Relaxed structures: Zr3NbBi

The outermost plane of Bi on both faces of a (001) film of Zr3NbBi was replaced by As, Sn or Sb. The film has 10 atoms in its cell. They relaxed, at the in-plane lattice that an earlier step gave it.

A (001) film of Zr3NbBi, about 11 Å thick (on the ordered crystal's own axes), relaxed in PBEsol:
10
Lattice="3.6398 0 0 -1.8199 5.4878 0 0 0 22.1357" pbc="T T F"
Bi 1.82 4.323 6.457
Zr 1.82 1.152 7.331
Zr 0 3.122 8.656
Zr 1.82 5.45 9.536
Nb 1.82 2.071 10.605
Nb 0 4.229 11.531
Zr 0 0.85 12.599
Zr 1.82 3.178 13.48
Zr 0 5.148 14.804
Bi 0 1.977 15.679

A (001) film of Zr3NbBi, about 11 Å thick (on the ordered crystal's own axes), relaxed in r2SCAN:
10
Lattice="3.6398 0 0 -1.8199 5.4878 0 0 0 22.1357" pbc="T T F"
Bi 1.82 4.123 6.321
Zr 1.82 0.961 7.125
Zr 0 3.027 8.581
Zr 1.82 5.408 9.461
Nb 1.82 2.124 10.672
Nb 0 4.176 11.463
Zr 0 0.892 12.675
Zr 1.82 3.274 13.554
Zr 0 5.34 15.01
Bi 0 2.178 15.815

A (001) film of Zr3NbBi, about 11 Å thick (on the ordered crystal's own axes), with As for the outermost Bi, relaxed in PBEsol:
10
Lattice="3.6398 0 0 -1.8199 5.4878 0 0 0 22.2221" pbc="T T F"
As 1.82 4.265 6.939
Zr 1.82 0.735 7.268
Zr 0 3.03 8.551
Zr 1.82 5.382 9.614
Nb 1.82 2.183 10.693
Nb 0 4.117 11.529
Zr 0 0.918 12.608
Zr 1.82 3.271 13.671
Zr 1.82 0.077 14.954
As 0 2.036 15.283

A (001) film of Zr3NbBi, about 11 Å thick (on the ordered crystal's own axes), with As for the outermost Bi, relaxed in r2SCAN:
10
Lattice="3.6398 0 0 -1.8199 5.4878 0 0 0 22.2221" pbc="T T F"
As 1.82 4.197 6.819
Zr 1.82 0.679 7.119
Zr 0 3.016 8.485
Zr 1.82 5.399 9.543
Nb 1.82 2.21 10.713
Nb 0 4.09 11.509
Zr 0 0.901 12.679
Zr 1.82 3.284 13.737
Zr 1.82 0.133 15.103
As 0 2.103 15.403

A (001) film of Zr3NbBi, about 11 Å thick (on the ordered crystal's own axes), with Sn for the outermost Bi, relaxed in PBEsol:
10
Lattice="3.6398 0 0 -1.8199 5.4878 0 0 0 22.2221" pbc="T T F"
Sn 1.82 4.217 6.573
Zr 1.82 1.006 7.253
Zr 0 3.043 8.654
Zr 1.82 5.419 9.567
Nb 1.82 2.137 10.683
Nb 0 4.163 11.539
Zr 0 0.882 12.655
Zr 1.82 3.258 13.568
Zr 0 5.295 14.969
Sn 0 2.083 15.649

A (001) film of Zr3NbBi, about 11 Å thick (on the ordered crystal's own axes), with Sn for the outermost Bi, relaxed in r2SCAN:
10
Lattice="3.6398 0 0 -1.8199 5.4878 0 0 0 22.2221" pbc="T T F"
Sn 1.82 4.022 6.418
Zr 1.82 0.833 7.049
Zr 0 2.962 8.581
Zr 1.82 5.385 9.485
Nb 1.82 2.168 10.741
Nb 0 4.132 11.481
Zr 0 0.916 12.737
Zr 1.82 3.338 13.641
Zr 0 5.467 15.173
Sn 0 2.278 15.804

A (001) film of Zr3NbBi, about 11 Å thick (on the ordered crystal's own axes), with Sb for the outermost Bi, relaxed in PBEsol:
10
Lattice="3.6398 0 0 -1.8199 5.4878 0 0 0 22.2221" pbc="T T F"
Sb 1.82 4.312 6.656
Zr 1.82 1.044 7.311
Zr 0 3.095 8.65
Zr 1.82 5.437 9.586
Nb 1.82 2.105 10.659
Nb 0 4.195 11.563
Zr 0 0.864 12.636
Zr 1.82 3.205 13.572
Zr 0 5.256 14.911
Sb 0 1.988 15.566

A (001) film of Zr3NbBi, about 11 Å thick (on the ordered crystal's own axes), with Sb for the outermost Bi, relaxed in r2SCAN:
10
Lattice="3.6398 0 0 -1.8199 5.4878 0 0 0 22.2221" pbc="T T F"
Sb 1.82 4.094 6.519
Zr 1.82 0.823 7.109
Zr 0 2.995 8.58
Zr 1.82 5.384 9.5
Nb 1.82 2.164 10.729
Nb 0 4.136 11.493
Zr 0 0.916 12.722
Zr 1.82 3.305 13.642
Zr 0 5.477 15.113
Sb 0 2.206 15.703
